Crystal record: Al6NPAs4 (Pm)

Al6NPAs4 was derived from In6NPAs4 (Pm; itself made from InAs by substitution) by replacing In by Al.

Method
Structure relaxed by r2SCAN in the program VASP. Also run on that structure: the hybrid HSE03 (VASP). Relaxed separately: PBEsol (VASP) and the machine-learned potential MACE-MPA-0.

Computing times, on virtual CPUs of a shared Intel Xeon server
Method | k-points | One run
r2SCAN (VASP) | 6×8×3 | not given
r2SCAN (GPAW) | 6×8×3 | 6.4 min on 8 CPUs
PBEsol (VASP) | 6×8×3 | not given
MS2 (VASP) | 6×8×3 | not given
HSE03 (VASP) | 3×5×2 | not given
MACE-MPA-0 | n/a | under 1 s on 1 CPU
One run is the wall time to compute the 12-atom cell from scratch, at fixed geometry with those k-points, plus any analysis of its bands, orbitals and charges, which differs between methods.

The formation energy's elemental references include orthorhombic P. The density of states is a broadened average over interpolated bands, and can be 20% or more from the value at the Fermi level itself.

Properties
Property | Method and value
Band gap (eV) | r2SCAN gives 0.25, HSE03 gives 0.39, PBEsol gives 0.00
Formation energy (eV/atom) | r2SCAN gives −0.661, PBEsol gives −0.492, MACE-MPA-0 gives −0.531
Volume per atom (Å³) | r2SCAN gives 19.90, PBEsol gives 19.89, MACE-MPA-0 gives 20.41
Bulk modulus (GPa) | MACE-MPA-0 gives 84
Density of states within 0.4 eV of E_F (states/eV per atom) | PBEsol gives 0.03

Stability
At 0 K, MACE-MPA-0 finds no imaginary vibration in a supercell of 48 atoms.

Structure
The crystal is monoclinic (Pm). Its primitive cell in extended XYZ format, in Å:
12
Lattice="-5.3365 0 -0.0008 0 -3.8342 0 0.0017 0 11.671" pbc="T T T"
N -2.753 -1.917 9.769
P -0.02 0 11.448
As -0.02 0 8.011
As -2.675 -1.917 6.016
As -5.315 0 3.858
As -2.678 -1.917 1.742
Al -1.732 0 9.781
Al -3.86 -1.917 8.197
Al -1.23 0 5.917
Al -3.889 -1.917 3.881
Al -1.222 0 1.79
Al -3.944 -1.917 11.284